Relaxed structures: YLu5WO12

In YLu5WO12, every Y atom was replaced by Sc, In, La or Tl. Each began in the structure of YLu5WO12, and the atoms and the lattice relaxed within its symmetry.

YLu5WO12 (P1), relaxed in PBEsol:
19
Lattice="4.8084 2.769 3.0488 -4.7841 2.7537 3.0245 -0.0011 -5.5332 3.0463" pbc="T T T"
Y -0.825 -2.136 3.247
Lu 2.249 0.329 3.27
Lu -1.392 1.774 3.274
O 1.232 -1.576 3.646
O -1.988 -0.246 3.639
O 0.781 1.838 3.635
O 4.254 1.204 4.049
O -1.039 -4.327 4.121
O -3.186 3.019 4.085
O 3.208 -3.028 5.038
O -4.231 -1.237 5.039
O 1.076 4.292 5.012
O -0.754 -1.841 5.501
O 1.962 0.256 5.488
O -1.184 1.57 5.483
Lu -2.218 -0.329 5.845
Lu 1.412 -1.78 5.856
Lu 0.848 2.125 5.856
W 0.026 -0.012 9.112

Lu5ScWO12 (P1), relaxed in PBEsol:
19
Lattice="4.6831 2.7348 2.9776 -4.7726 2.8049 3.0549 0.0161 -5.5145 2.9932" pbc="T T T"
W -0.006 0.009 0.022
Lu 2.208 0.326 3.225
Lu -1.472 1.807 3.212
Sc -0.88 -1.961 3.3
O 1.102 -1.595 3.568
O -1.924 -0.242 3.591
O 0.704 1.808 3.574
O -1.008 -4.209 3.997
O 4.134 1.257 4.096
O -3.171 3.119 4.081
O 3.097 -3.084 4.949
O -4.162 -1.286 4.928
O 0.973 4.238 5.027
O -0.803 -1.792 5.406
O 1.975 0.246 5.438
O -1.275 1.602 5.44
Lu 1.371 -1.775 5.79
Lu -2.301 -0.309 5.821
Lu 0.777 2.07 5.765

Lu5InWO12 (P1), relaxed in PBEsol:
19
Lattice="4.7003 2.7509 2.9953 -4.7914 2.8344 3.0629 0.0269 -5.5626 3.0082" pbc="T T T"
W 0.031 -5.553 3.007
Lu 2.212 0.341 3.223
Lu -1.477 1.845 3.232
In -0.865 -1.928 3.251
O 1.133 -1.61 3.6
O -2.004 -0.168 3.635
O 0.708 1.828 3.616
O 4.204 1.147 4.012
O -0.991 -4.364 4.067
O -3.199 3.126 4.102
O -4.164 -1.331 4.942
O 3.11 -3.117 4.985
O 0.995 4.288 5.021
O -0.78 -1.783 5.485
O 1.99 0.246 5.459
O -1.296 1.622 5.469
Lu -2.296 -0.301 5.843
Lu 0.737 2.15 5.805
Lu 1.399 -1.796 5.851

LaLu5WO12 (P1), relaxed in PBEsol:
19
Lattice="4.892 2.781 3.1203 -4.8332 2.7849 3.0244 0.0327 -5.5677 3.0738" pbc="T T T"
La -0.815 -2.154 3.23
Lu 2.287 0.344 3.293
Lu -1.387 1.792 3.329
O 1.333 -1.584 3.731
O -2.081 -0.195 3.716
O 0.811 1.865 3.668
O 4.34 1.114 3.977
O -3.214 3 4.112
O -0.92 -4.459 4.245
O 3.319 -2.988 5.139
O -4.223 -1.266 5.064
O 1.169 4.34 5.057
O 1.943 0.287 5.526
O -1.164 1.594 5.523
O -0.719 -1.82 5.626
Lu 1.432 -1.774 5.934
Lu -2.177 -0.294 5.914
Lu 0.866 2.186 5.913
W 0.116 -0.008 9.19

Lu5TlWO12 (P1), relaxed in PBEsol:
19
Lattice="4.7114 2.7602 3.0287 -4.7999 2.8507 3.085 0.0348 -5.5905 3.0379" pbc="T T T"
Tl -0.847 -1.947 3.248
Lu 2.223 0.364 3.215
Lu -1.478 1.851 3.266
O 1.159 -1.604 3.662
O -2.076 -0.138 3.714
O 0.717 1.842 3.668
O 4.248 1.079 3.911
O -3.207 3.136 4.126
O -0.97 -4.506 4.174
O 3.113 -3.11 5.041
O -4.189 -1.335 4.986
O 1.051 4.337 5.049
O 2 0.252 5.48
O -1.31 1.623 5.514
O -0.754 -1.769 5.625
Lu 1.411 -1.804 5.941
Lu -2.291 -0.307 5.898
Lu 0.711 2.208 5.865
W -0.047 0.03 9.132

Lu5ScWO12 (P1), held on the lattice of YLu5WO12, relaxed in r2SCAN:
19
Lattice="4.8297 2.7811 3.0598 -4.8061 2.7669 3.0358 -0.0005 -5.5583 3.0572" pbc="T T T"
W -0.001 0.011 0.017
Sc -0.88 -2.002 3.323
Lu 2.279 0.331 3.288
Lu -1.403 1.777 3.252
O 1.123 -1.595 3.624
O -1.953 -0.271 3.628
O 0.782 1.83 3.646
O -0.983 -4.266 4.088
O 4.271 1.276 4.148
O -3.18 3.048 4.079
O -4.192 -1.349 4.989
O 3.202 -3.051 5.08
O 1.059 4.253 5.063
O -0.791 -1.847 5.466
O 2.096 0.235 5.526
O -1.202 1.566 5.512
Lu 1.398 -1.781 5.88
Lu -2.279 -0.348 5.889
Lu 0.862 2.089 5.876

Lu5ScWO12 (P1), held on the lattice of YLu5WO12, relaxed in PBEsol:
19
Lattice="4.8085 2.769 3.0488 -4.7842 2.7537 3.0245 -0.0011 -5.5332 3.0463" pbc="T T T"
W -0.001 0.009 0.017
Lu -1.4 1.771 3.245
Sc -0.877 -2.001 3.32
Lu 2.276 0.332 3.28
O 1.119 -1.582 3.611
O -1.942 -0.275 3.617
O 0.775 1.821 3.632
O -0.986 -4.236 4.075
O 4.25 1.268 4.141
O -3.159 3.038 4.068
O -4.173 -1.337 4.965
O 1.058 4.23 5.041
O 3.18 -3.04 5.058
O -0.783 -1.839 5.445
O 2.086 0.238 5.506
O -1.197 1.553 5.491
Lu 0.862 2.08 5.849
Lu 1.397 -1.776 5.852
Lu -2.276 -0.35 5.862
